MoTeSeF (P2/m)

This crystal was derived from CrTe2F (R-3m) by replacing Cr by Mo, then making a 1 + 1 superlattice of Te and Se (10-10) planes (on the ordered crystal's own axes).

VASP relaxed the cell in r2SCAN, with PBE PAW potentials (F, Se, Mo_sv, Te), a 520 eV cutoff, Gaussian smearing of 0.1 eV. That geometry also served for the hybrid HSE06 (VASP). A copy was also relaxed with PBEsol (GPAW).

Computing times, on virtual CPUs of a shared AMD EPYC server
Method | k-points | One run
r2SCAN (VASP) | 12×7×5 | not given
r2SCAN (GPAW) | 12×7×5 | 7.9 min on 8 CPUs
PBEsol (GPAW) | 12×7×5 | 2.6 min on 8 CPUs
SCAN+rVV10 (VASP) | 12×7×5 | not given
HSE06 (VASP) | 10×6×4 | not given
PBEsol+DMFT (w2dynamics) | 10×6×6 | not given
One run is the wall time to compute the 8-atom cell from scratch, at fixed geometry with those k-points, plus any analysis of its bands, orbitals and charges, which differs between methods. HSE06 (VASP) takes its exact exchange from every second k-point along each axis. DMFT's k-points and times are for primitive cells, which can have fewer atoms, and one run covers its bands and all the iterations of its loop.

An atom moved by 0.8 Å as the cell relaxed, so its bonds may not be those that it was built with. The cell's proportions changed by 59% as it relaxed. A machine-learned potential finds that this structure, once disturbed, distorts and gains at least 370 meV per atom. HSE06 tends to make a metal's bands too wide and its moments too large, so a GGA is often nearer to measurement. The density of states is a broadened average over interpolated bands, and can be 20% or more from the value at the Fermi level itself.

data_MoTeSeF
_symmetry_space_group_name_H-M 'P2/m'
_symmetry_Int_Tables_number 10
_cell_length_a 5.869
_cell_length_b 3.392
_cell_length_c 7.555
_cell_angle_alpha 90
_cell_angle_beta 102.23
_cell_angle_gamma 90
loop_
_atom_site_label
_atom_site_fract_x
_atom_site_fract_y
_atom_site_fract_z
F1 0.5 0 0.5
F2 0 0.5 0.5
Mo1 0 0 0
Mo2 0.5 0.5 0
Se1 0.7247 0 0.2178
Te1 0.2349 0.5 0.2644

Property | r2SCAN | HSE06 | PBEsol
Formation energy (eV/atom) | −0.696 | n/a | −0.715
Volume per atom (Å³) | 18.38 | n/a | 17.66
Density of states within 0.4 eV of E_F (states/eV per atom) | 0.41 | 0.30 | 0.43

It has no band gap in r2SCAN. It has none in HSE06 either. Dynamical mean-field theory (PBEsol+DMFT in w2dynamics; U = 3.7 eV and J = 0.53 eV on Mo d; a static U of 12 eV on F p and 3 eV on Se p and 2 eV on Te p) describes the paramagnet at 600 K. Such results depend on U and J, and some true Mott insulators stay metals. The paramagnet is a Fermi liquid. It has a mass enhancement of 1.1 and no large unscreened d moment.

At 0 K, the machine-learned potential PET-MAD-S 1.6 finds it unstable, with imaginary vibration at the zone centre (down to 167i cm⁻¹).